Relaxed structures: Au5Sn

In Au5Sn, every Au atom was replaced by Zn, Ge or In. Each began in the structure of Au5Sn, and the atoms and the lattice relaxed within its symmetry.

Ge5Sn (R32), unstable to distortion according to a learned potential, relaxed in PBE (VASP):
{"group": "R32", "cell": {"a": 5.305, "c": 15.352}, "sites": [["Ge", "6c", 0, 0, 0.3215], ["Ge", "9e", 0, 0.6815, 0.5], ["Sn", "3a", 0, 0, 0]]}

Zn5Sn (R32), held on the lattice of Au5Sn, relaxed in PBE (VASP):
{"group": "R32", "cell": {"a": 5.176, "c": 14.653}, "sites": [["Sn", "3a", 0, 0, 0], ["Zn", "6c", 0, 0, 0.312], ["Zn", "9e", 0, 0.6942, 0.5]]}
